Relaxed structures: SnO

A uniaxial stress strained a sheet of SnO along a shortest lattice vector. Positive strain is tensile. The atoms and the rest of the lattice relaxed, so that the only stress is the imposed one.

A sheet of SnO, +1% uniaxial strain along a shortest lattice vector, relaxed in PBEsol (VASP):
4
Lattice="3.8198 0 0 0 3.7408 0 0 0 15.3232" pbc="T T F"
Sn 2.865 2.806 6.484
O 0.955 2.806 7.64
O 2.865 0.935 7.684
Sn 0.955 0.935 8.84

A sheet of SnO, +2% uniaxial strain along a shortest lattice vector, relaxed in PBEsol (VASP):
4
Lattice="3.8576 0 0 0 3.7001 0 0 0 15.3232" pbc="T T F"
Sn 2.893 2.775 6.484
O 0.964 2.775 7.617
O 2.893 0.925 7.706
Sn 0.964 0.925 8.84

A sheet of SnO, +4% uniaxial strain along a shortest lattice vector, relaxed in PBEsol (VASP):
4
Lattice="3.9332 0 0 0 3.6216 0 0 0 15.3232" pbc="T T F"
Sn 2.95 2.716 6.485
O 0.983 2.716 7.575
O 2.95 0.905 7.749
Sn 0.983 0.905 8.838

A sheet of SnO, +4% uniaxial strain along a shortest lattice vector, other dimensions held, relaxed in PBEsol (VASP):
4
Lattice="3.9332 0 0 0 3.7819 0 0 0 15.3232" pbc="T T F"
Sn 2.95 2.836 6.51
O 0.983 2.836 7.622
O 2.95 0.945 7.701
Sn 0.983 0.945 8.813
